Relaxed structures: HfS2

Films of HfS2 with (001) faces were cut to different thicknesses. Each has the bulk's composition, and bare surfaces. The in-plane lattice was held at the bulk's, and all atoms relaxed.

HfS2 (Fd-3m), relaxed in HSE06:
{"group": "Fd-3m", "origin": 2, "cell": {"a": 10.38}, "sites": [["Hf", "16c", 0, 0, 0], ["S", "32e", 0.0043, 0.0043, 0.2457]]}

The (001) surface of HfS2 (Fd-3m), 5.1 Å film, relaxed in HSE06:
12
Lattice="7.3299 0 0 0 7.3299 0 0 0 15.5945" pbc="T T F"
S 3.665 1.963 6.35
S 3.665 5.367 6.35
S 0 1.984 6.41
S 0 5.346 6.41
Hf 2.003 3.665 6.772
Hf 5.327 3.665 6.772
Hf 0 1.662 8.823
Hf 0 5.668 8.823
S 1.702 0 9.245
S 5.628 0 9.245
S 1.681 3.665 9.185
S 5.649 3.665 9.185

The (001) surface of HfS2 (Fd-3m), 5.1 Å film, relaxed in PBEsol:
12
Lattice="7.2203 0 0 0 7.2203 0 0 0 15.5945" pbc="T T F"
S 0 1.933 6.406
S 3.61 1.899 6.373
S 0 5.287 6.406
S 3.61 5.322 6.373
Hf 1.968 3.61 6.787
Hf 5.253 3.61 6.787
Hf 0 1.642 8.808
Hf 0 5.578 8.808
S 1.711 0 9.221
S 5.509 0 9.221
S 1.677 3.61 9.189
S 5.543 3.61 9.189

The (001) surface of HfS2 (Fd-3m), 5.1 Å film, relaxed in r2SCAN:
12
Lattice="7.3236 0 0 0 7.3236 0 0 0 15.5945" pbc="T T F"
S 0 1.98 6.408
S 3.662 1.957 6.365
S 0 5.344 6.408
S 3.662 5.367 6.365
Hf 2.001 3.662 6.78
Hf 5.323 3.662 6.78
Hf 0 1.661 8.815
Hf 0 5.663 8.815
S 1.705 0 9.23
S 5.618 0 9.23
S 1.682 3.662 9.187
S 5.641 3.662 9.187

The (001) surface of HfS2 (Fd-3m), 5.1 Å film, relaxed in r2SCAN+D3(BJ):
12
Lattice="7.2666 0 0 0 7.2666 0 0 0 15.5945" pbc="T T F"
S 0 1.945 6.41
S 3.633 1.923 6.351
S 0 5.321 6.41
S 3.633 5.343 6.351
Hf 1.982 3.633 6.772
Hf 5.285 3.633 6.772
Hf 0 1.651 8.822
Hf 0 5.615 8.822
S 1.71 0 9.244
S 5.556 0 9.244
S 1.688 3.633 9.185
S 5.578 3.633 9.185

The (001) surface of HfS2 (Fd-3m), 7.7 Å film, relaxed in HSE06:
18
Lattice="7.3299 0 0 0 7.3299 0 0 0 18.1473" pbc="T T F"
S 3.665 1.975 6.288
S 3.665 5.355 6.288
S 0 1.972 6.54
S 0 5.357 6.54
Hf 1.972 3.665 6.716
Hf 5.357 3.665 6.716
S 1.792 0 8.992
S 5.538 0 8.992
Hf 0 1.832 9.074
Hf 0 5.497 9.074
S 1.792 3.665 9.155
S 5.538 3.665 9.155
Hf 1.972 0 11.431
Hf 5.357 0 11.431
S 0 1.693 11.607
S 0 5.637 11.607
S 3.665 1.69 11.86
S 3.665 5.64 11.86

The (001) surface of HfS2 (Fd-3m), 7.7 Å film, relaxed in PBEsol:
18
Lattice="7.2203 0 0 0 7.2203 0 0 0 18.1473" pbc="T T F"
S 3.61 1.911 6.333
S 3.61 5.309 6.333
S 0 1.917 6.559
S 0 5.304 6.559
Hf 1.936 3.61 6.753
Hf 5.284 3.61 6.753
S 1.795 0 8.97
S 5.425 0 8.97
Hf 0 1.805 9.074
Hf 0 5.415 9.074
S 1.795 3.61 9.177
S 5.425 3.61 9.177
Hf 1.936 0 11.394
Hf 5.284 0 11.394
S 0 1.694 11.589
S 0 5.527 11.589
S 3.61 1.699 11.814
S 3.61 5.521 11.814

The (001) surface of HfS2 (Fd-3m), 7.7 Å film, relaxed in r2SCAN:
18
Lattice="7.3236 0 0 0 7.3236 0 0 0 18.1473" pbc="T T F"
S 3.662 1.969 6.304
S 3.662 5.355 6.304
S 0 1.968 6.543
S 0 5.356 6.543
Hf 1.97 3.662 6.725
Hf 5.354 3.662 6.725
S 1.794 0 8.989
S 5.53 0 8.989
Hf 0 1.831 9.074
Hf 0 5.493 9.074
S 1.794 3.662 9.159
S 5.53 3.662 9.159
Hf 1.97 0 11.422
Hf 5.354 0 11.422
S 0 1.694 11.604
S 0 5.63 11.604
S 3.662 1.693 11.844
S 3.662 5.63 11.844

The (001) surface of HfS2 (Fd-3m), 7.7 Å film, relaxed in r2SCAN+D3(BJ):
18
Lattice="7.2666 0 0 0 7.2666 0 0 0 18.1473" pbc="T T F"
S 3.633 1.934 6.298
S 3.633 5.332 6.298
S 0 1.934 6.544
S 0 5.333 6.544
Hf 1.952 3.633 6.722
Hf 5.315 3.633 6.722
S 1.798 0 8.991
S 5.468 0 8.991
Hf 0 1.817 9.074
Hf 0 5.45 9.074
S 1.798 3.633 9.157
S 5.468 3.633 9.157
Hf 1.952 0 11.425
Hf 5.315 0 11.425
S 0 1.699 11.603
S 0 5.567 11.603
S 3.633 1.699 11.85
S 3.633 5.568 11.85

The (001) surface of HfS2 (Fd-3m), 10.2 Å film, relaxed in HSE06:
24
Lattice="7.3299 0 0 0 7.3299 0 0 0 20.7002" pbc="T T F"
S 3.665 1.971 6.274
S 3.665 5.359 6.274
S 0 1.971 6.5
S 0 5.359 6.5
Hf 1.976 3.665 6.695
Hf 5.354 3.665 6.695
Hf 0 1.782 9.012
Hf 0 5.547 9.012
S 1.785 0 9.105
S 5.545 0 9.105
S 1.772 3.665 9.121
S 5.558 3.665 9.121
S 0 1.785 11.595
S 3.665 1.772 11.579
S 0 5.545 11.595
S 3.665 5.558 11.579
Hf 1.782 0 11.688
Hf 5.547 0 11.688
Hf 3.665 1.976 14.005
Hf 3.665 5.354 14.005
S 1.971 0 14.2
S 5.359 0 14.2
S 1.971 3.665 14.426
S 5.359 3.665 14.426

The (001) surface of HfS2 (Fd-3m), 10.2 Å film, relaxed in PBEsol:
24
Lattice="7.2203 0 0 0 7.2203 0 0 0 20.7002" pbc="T T F"
S 3.61 1.907 6.347
S 3.61 5.314 6.347
S 0 1.918 6.544
S 0 5.302 6.544
Hf 1.94 3.61 6.757
Hf 5.281 3.61 6.757
Hf 0 1.755 9.04
Hf 0 5.466 9.04
S 1.792 0 9.102
S 5.429 0 9.102
S 1.773 3.61 9.169
S 5.447 3.61 9.169
S 3.61 1.773 11.531
S 3.61 5.447 11.531
S 0 1.792 11.598
S 0 5.429 11.598
Hf 1.755 0 11.66
Hf 5.466 0 11.66
Hf 3.61 1.94 13.943
Hf 3.61 5.281 13.943
S 1.918 0 14.157
S 5.302 0 14.157
S 1.907 3.61 14.353
S 5.314 3.61 14.353

The (001) surface of HfS2 (Fd-3m), 10.2 Å film, relaxed in r2SCAN:
24
Lattice="7.3236 0 0 0 7.3236 0 0 0 20.7002" pbc="T T F"
S 3.662 1.964 6.296
S 3.662 5.359 6.296
S 0 1.967 6.507
S 0 5.357 6.507
Hf 1.974 3.662 6.708
Hf 5.35 3.662 6.708
Hf 0 1.779 9.014
Hf 0 5.544 9.014
S 1.785 0 9.103
S 5.538 0 9.103
S 1.773 3.662 9.128
S 5.55 3.662 9.128
S 0 1.785 11.597
S 3.662 1.773 11.572
S 0 5.538 11.597
S 3.662 5.55 11.572
Hf 1.779 0 11.686
Hf 5.544 0 11.686
Hf 3.662 1.974 13.992
Hf 3.662 5.35 13.992
S 1.967 0 14.193
S 5.357 0 14.193
S 1.964 3.662 14.404
S 5.359 3.662 14.404

The (001) surface of HfS2 (Fd-3m), 10.2 Å film, relaxed in r2SCAN+D3(BJ):
24
Lattice="7.2666 0 0 0 7.2666 0 0 0 20.7002" pbc="T T F"
S 3.633 1.93 6.301
S 3.633 5.337 6.301
S 0 1.933 6.515
S 0 5.333 6.515
Hf 1.956 3.633 6.714
Hf 5.311 3.633 6.714
Hf 0 1.768 9.023
Hf 0 5.499 9.023
S 1.79 0 9.103
S 5.476 0 9.103
S 1.778 3.633 9.135
S 5.489 3.633 9.135
S 0 1.79 11.597
S 3.633 1.778 11.565
S 0 5.476 11.597
S 3.633 5.489 11.565
Hf 1.768 0 11.678
Hf 5.499 0 11.678
Hf 3.633 1.956 13.986
Hf 3.633 5.311 13.986
S 1.933 0 14.185
S 5.333 0 14.185
S 1.93 3.633 14.399
S 5.337 3.633 14.399

The (001) surface of HfS2 (Fd-3m), 12.8 Å film, relaxed in HSE06:
30
Lattice="7.3299 0 0 0 7.3299 0 0 0 23.253" pbc="T T F"
S 3.665 1.972 6.252
S 3.665 5.358 6.252
S 0 1.972 6.481
S 0 5.358 6.481
Hf 1.975 3.665 6.674
Hf 5.355 3.665 6.674
Hf 0 1.79 8.998
Hf 0 5.54 8.998
S 1.788 0 9.067
S 5.542 0 9.067
S 1.776 3.665 9.102
S 5.554 3.665 9.102
Hf 1.832 0 11.626
Hf 5.497 0 11.626
S 0 1.768 11.563
S 0 5.562 11.563
S 3.665 1.768 11.69
S 3.665 5.562 11.69
S 1.877 0 14.186
S 5.453 0 14.186
S 1.889 3.665 14.151
S 5.441 3.665 14.151
Hf 3.665 1.79 14.255
Hf 3.665 5.54 14.255
Hf 1.69 3.665 16.579
Hf 5.64 3.665 16.579
S 3.665 1.972 16.772
S 3.665 5.358 16.772
S 0 1.972 17.001
S 0 5.358 17.001

The (001) surface of HfS2 (Fd-3m), 12.8 Å film, relaxed in PBEsol:
30
Lattice="7.2203 0 0 0 7.2203 0 0 0 23.253" pbc="T T F"
S 3.61 1.908 6.347
S 3.61 5.313 6.347
S 0 1.919 6.547
S 0 5.302 6.547
Hf 1.938 3.61 6.758
Hf 5.282 3.61 6.758
Hf 0 1.761 9.048
Hf 0 5.459 9.048
S 1.793 0 9.088
S 5.428 0 9.088
S 1.778 3.61 9.172
S 5.442 3.61 9.172
Hf 1.805 0 11.626
Hf 5.415 0 11.626
S 0 1.773 11.59
S 0 5.447 11.59
S 3.61 1.773 11.663
S 3.61 5.447 11.663
S 1.832 3.61 14.081
S 5.388 3.61 14.081
S 1.818 0 14.165
S 5.403 0 14.165
Hf 3.61 1.761 14.205
Hf 3.61 5.459 14.205
Hf 1.672 3.61 16.495
Hf 5.548 3.61 16.495
S 3.61 1.919 16.706
S 3.61 5.302 16.706
S 0 1.908 16.906
S 0 5.313 16.906

The (001) surface of HfS2 (Fd-3m), 12.8 Å film, relaxed in r2SCAN:
30
Lattice="7.3236 0 0 0 7.3236 0 0 0 23.253" pbc="T T F"
S 3.662 1.965 6.277
S 3.662 5.358 6.277
S 0 1.968 6.493
S 0 5.356 6.493
Hf 1.973 3.662 6.691
Hf 5.351 3.662 6.691
Hf 0 1.787 9.005
Hf 0 5.537 9.005
S 1.789 0 9.069
S 5.535 0 9.069
S 1.778 3.662 9.114
S 5.545 3.662 9.114
Hf 1.831 0 11.626
Hf 5.493 0 11.626
S 0 1.768 11.569
S 0 5.555 11.569
S 3.662 1.768 11.684
S 3.662 5.555 11.684
S 1.884 3.662 14.139
S 5.44 3.662 14.139
S 1.873 0 14.184
S 5.45 0 14.184
Hf 3.662 1.787 14.248
Hf 3.662 5.537 14.248
Hf 1.689 3.662 16.562
Hf 5.635 3.662 16.562
S 3.662 1.968 16.76
S 3.662 5.356 16.76
S 0 1.965 16.976
S 0 5.358 16.976

The (001) surface of HfS2 (Fd-3m), 12.8 Å film, relaxed in r2SCAN+D3(BJ):
30
Lattice="7.2666 0 0 0 7.2666 0 0 0 23.253" pbc="T T F"
S 3.633 1.93 6.292
S 3.633 5.336 6.292
S 0 1.935 6.508
S 0 5.332 6.508
Hf 1.955 3.633 6.707
Hf 5.312 3.633 6.707
Hf 0 1.775 9.021
Hf 0 5.491 9.021
S 1.792 0 9.076
S 5.474 0 9.076
S 1.783 3.633 9.131
S 5.484 3.633 9.131
Hf 1.817 0 11.626
Hf 5.45 0 11.626
S 0 1.773 11.577
S 0 5.493 11.577
S 3.633 1.773 11.676
S 3.633 5.493 11.676
S 1.851 3.633 14.122
S 5.416 3.633 14.122
S 1.841 0 14.177
S 5.426 0 14.177
Hf 3.633 1.775 14.232
Hf 3.633 5.491 14.232
Hf 1.678 3.633 16.546
Hf 5.588 3.633 16.546
S 3.633 1.935 16.745
S 3.633 5.332 16.745
S 0 1.93 16.961
S 0 5.336 16.961
